AgCrVO5 (Pmn21)

The starting structure is that of NaV2O5 (Pmn21), with the V on one of its sites replaced by Cr, and Na replaced by Ag.

Method
VASP relaxed the atoms and the lattice in PBE+U, with PBE PAW potentials (O, V_pv, Cr_pv, Ag), a 520 eV cutoff, Gaussian smearing of 0.05 eV, U = 3.25 eV on V d, U = 3.7 eV on Cr d and 6×5×2 k-points along the computed cell's own vectors. r2SCAN was run once at that geometry, with no U, from the same starting spins. Its potential for Cr has the 3p shell in the core. The spins are collinear and spin–orbit coupling is left out, so no moment has an orbital part. An atom's moment is the part within a sphere round it, so the atoms' moments needn't add up to the cell's. In a test, such moments on V to Ni lay typically 0.2 to 0.4 μB from measured ordered moments. In a test, a search of spin orders like the one below ended with antiparallel spins for three in four known antiferromagnets, and with parallel ones for seven in eight ferromagnets.

Computing times, on virtual CPUs of a shared server
Method | k-points | Work | Runs | Total CPU time
PBE+U (VASP) | 6×5×2 | 1 cell of 16 atoms, relaxed | 5 | 75 min
r2SCAN (VASP) | 6×5×2 | 1 cell of 16 atoms, fixed geometry | 1 | 41 min
A total includes any relaxation, mostly from another method's geometry, and further runs for band edges, spin states, other properties or references, whose cells and meshes can differ.

The PBE+U formation energy is against the pure elements, each relaxed by the same method but with no U on V or Cr. It includes the fitted corrections of Wang et al. (2021) that the Materials Project uses: −0.687 eV for each O, −1.700 eV for each V and −1.999 eV for each Cr. In a test on known compounds, such values lay typically 0.05 eV per atom from measured enthalpies, and over 0.18 in one case of ten. It doesn't show whether the crystal is stable against other compounds.

Results
Property | Method and value
Net spin moment of the 16-atom cell | PBE+U gives 4.00 μB, r2SCAN gives 4.00 μB
Formation energy | PBE+U gives −1.765 eV/atom
Volume | PBE+U gives 13.48 Å³ per atom

In PBE+U the state given has parallel spins, and a gap at the computed k-points. Its spins started with sizes of 3 μB on V and 4 μB on Cr. The crystal was first relaxed from a start with parallel spins, and one other pattern of signs was then tried at that geometry. The first state is the one given. The other had antiparallel spins that cancel, and lay 2 meV per atom of Cr above it. So small a difference leaves the true order open. The relaxation kept the symmetry of the atoms and their starting spins. Any distortions of under 0.02 Å were then averaged out.

Structure
The crystal is orthorhombic (Pmn21). Its 16-atom cell in extended XYZ format, in Å:
16
Lattice="3.5423 0 0 0 5.114 0 0 0 11.9027" pbc="T T T"
O 0 2.916 0.12
O 1.771 2.198 6.071
O 1.771 2.84 9.789
O 1.771 2.737 2.18
O 0 2.377 8.132
O 0 2.274 3.838
O 0 0.601 10.43
O 0 0.58 1.468
O 1.771 4.534 7.42
O 1.771 4.513 4.479
V 0 2.202 1.745
V 1.771 2.912 7.697
Cr 1.771 2.836 4.206
Cr 0 2.278 10.157
Ag 1.771 4.814 11.717
Ag 0 0.3 5.766

Spin moments in μB, in the same order of atoms:
PBE+U: −0.03 −0.03 −0.06 −0.02 −0.02 −0.06 −0.12 −0.02 −0.02 −0.12 0.11 0.11 2.15 2.15 −0.05 −0.05
r2SCAN: −0.02 −0.02 −0.04 −0.01 −0.01 −0.04 −0.08 −0.02 −0.02 −0.08 0.14 0.14 2.01 2.01 −0.04 −0.04